Computed properties of Mg2Ga6N (Fm-3m)

This crystal was modelled from Mg2Sc6N (Fm-3m) by replacing Sc by Ga.

PBEsol: plane-wave DFT (our DFT code), gave the structure
HSE06: hybrid DFT (our DFT code), relaxed for itself
PET-MAD-S 1.6: machine-learned potential, relaxed for itself
r2SCAN: meta-GGA DFT (our DFT code), relaxed for itself

Computing times, on virtual CPUs of a shared AMD EPYC server
Method | k-points | One run
PBEsol (our DFT code) | 6×6×6 | 17 s on 1 CPU
r2SCAN (our DFT code) | 6×6×6 | 15 s on 1 CPU
rMS-RPBEl (VASP) | 6×6×6 | not given
HSE06 (our DFT code) | 6×6×6 | 33 s on 6 CPUs
PET-MAD-S 1.6 | n/a | under 1 s on 1 CPU
One run is the wall time to compute the 9-atom cell from scratch, at fixed geometry with those k-points, plus any analysis of its bands, orbitals and charges, which differs between methods.

A machine-learned potential finds that this structure, once disturbed, distorts and gains at least 198 meV per atom. PBEsol: This metal's phonons change too much with the k-mesh or smearing to give. HSE06 tends to make a metal's bands too wide and its moments too large, so a GGA is often nearer to measurement. The density of states is a broadened average over interpolated bands, and can be 20% or more from the value at the Fermi level itself.

The crystal is cubic (Fm-3m). Its primitive cell in fractional coordinates:
a, b, c = 6.058, 6.058, 6.058 Å; α, β, γ = 60°, 60°, 60°
N 0 0 0
Mg 0.25 0.25 0.25
Mg 0.75 0.75 0.75
Ga 0.7452 0.2548 0.2548
Ga 0.2548 0.7452 0.7452
Ga 0.2548 0.7452 0.2548
Ga 0.7452 0.2548 0.7452
Ga 0.2548 0.2548 0.7452
Ga 0.7452 0.7452 0.2548

At 0 K, PBEsol finds it unstable, with imaginary vibration at the zone centre (down to 151i cm⁻¹). In PBEsol it is unstable against its elements.

Property | Method and value
Formation energy (eV/atom) | PBEsol gives 0.119, HSE06 gives 0.206, PET-MAD-S 1.6 gives 0.191, r2SCAN gives 0.213
Volume per atom (Å³) | PBEsol gives 17.47, HSE06 gives 18.19, PET-MAD-S 1.6 gives 17.50, r2SCAN gives 17.59
Density of states at E_F (states/eV per atom) | PBEsol gives 0.34, HSE06 gives 0.27, r2SCAN gives 0.32

It has no band gap in PBEsol, and the states at the Fermi level are mainly Ga p and Ga s. It has none in HSE06 either. With 8×8×8 k-points in place of 6×6×6, PBEsol gives a density of states at E_F of 0.38 states/eV per atom.